Relaxed structures: Ru2CoSn

Films of Ru2CoSn with (110) faces were cut to different thicknesses. Each has the bulk's composition, and bare surfaces. The in-plane lattice was held at the bulk's, and all atoms relaxed.

The (110) surface of Ru2CoSn (Fm-3m), 4.3 Å film, spin-polarized, relaxed in PBEsol:
8
Lattice="4.3229 0 0 0 6.1135 0 0 0 15.1615" pbc="T T F"
Sn 2.161 0 6.061
Ru 0 1.703 6.728
Co 2.161 3.057 6.74
Ru 0 4.41 6.728
Co 0 0 8.421
Ru 2.161 1.354 8.433
Ru 2.161 4.76 8.433
Sn 0 3.057 9.101

The (110) surface of Ru2CoSn (Fm-3m), 6.5 Å film, spin-polarized, relaxed in PBEsol:
12
Lattice="4.3229 0 0 0 6.1135 0 0 0 17.3229" pbc="T T F"
Sn 2.161 0 6.159
Ru 0 1.517 6.652
Ru 0 4.596 6.652
Co 2.161 3.057 6.77
Co 0 0 8.661
Ru 2.161 1.35 8.661
Sn 0 3.057 8.661
Ru 2.161 4.763 8.661
Co 2.161 3.057 10.553
Ru 0 1.517 10.671
Ru 0 4.596 10.671
Sn 2.161 0 11.164
